Ti2Nb2C3N (R-3m)

The starting structure is that of Ti4C3N (R-3m), with half of the Ti replaced by Nb in one ordered arrangement.

The geometry is from r2SCAN (our DFT code, 500 eV cutoff) under symmetry constraints. Single-point runs followed with the hybrid HISS (our DFT code). Values from PBEsol (our DFT code) and the machine-learned potential SevenNet-0 follow a separate relaxation.

Computing times, on virtual CPUs of a shared AMD EPYC server
Method | k-points | One run
r2SCAN (our DFT code) | 13×13×13 | 88 s on 1 CPU
r2SCAN (VASP) | 13×13×13 | not given
PBEsol (our DFT code) | 13×13×13 | 68 s on 1 CPU
r2SCAN+SOC (our DFT code) | 13×13×13 | 2.3 min on 2 CPUs
HSE06 (our DFT code) | 12×12×12 | 45 s on 16 CPUs
HISS (our DFT code) | 12×12×12 | 46 s on 16 CPUs
SevenNet-0 | n/a | under 1 s on 1 CPU
One run is the wall time to compute the 8-atom cell from scratch, at fixed geometry with those k-points, plus any analysis of its bands, orbitals and charges, which differs between methods.

The formation energy's elemental references include diamond-cubic C. HISS tends to make a metal's bands too wide and its moments too large, so a GGA is often nearer to measurement. HISS is a doubly range-separated hybrid on PBE, with exact exchange only at middle range. The density of states is a broadened average over interpolated bands, and can be 20% or more from the value at the Fermi level itself.

The crystal is trigonal (R-3m). Its primitive cell in POSCAR format:
Ti2Nb2C3N
1.0
-3.1022 0 0
-1.5511 -2.6866 0
-1.5511 0.8955 10.1336
C N Ti Nb
3 1 2 2
Direct
0.4936 0.2532 0.7596
0 0.5 0.5
0.5064 0.7468 0.2404
0 0 0
0.2516 0.3742 0.1225
0.7484 0.6258 0.8775
0.2469 0.8766 0.6297
0.7531 0.1234 0.3703

Property | Method and value
Formation energy (eV/atom) | r2SCAN gives −1.105, PBEsol gives −1.037, SevenNet-0 gives −0.955
Volume per atom (Å³) | r2SCAN gives 10.56, PBEsol gives 10.33, SevenNet-0 gives 10.72
Bulk modulus (GPa) | PBEsol gives 299, SevenNet-0 gives 283
Density of states at E_F (states/eV per atom) | r2SCAN gives 0.33, PBEsol gives 0.33, HISS gives 0.26
Shear modulus (GPa) | PBEsol gives 207, SevenNet-0 gives 134
Debye temperature from elasticity (K) | PBEsol gives 842, SevenNet-0 gives 688
Highest phonon at Γ (cm⁻¹) | PBEsol gives 685, SevenNet-0 gives 623

It has no band gap in r2SCAN, and the states at the Fermi level are mainly Ti d and Nb d. It has none in HSE06 or HISS either.

At 0 K, PBEsol finds no imaginary vibration at the zone centre.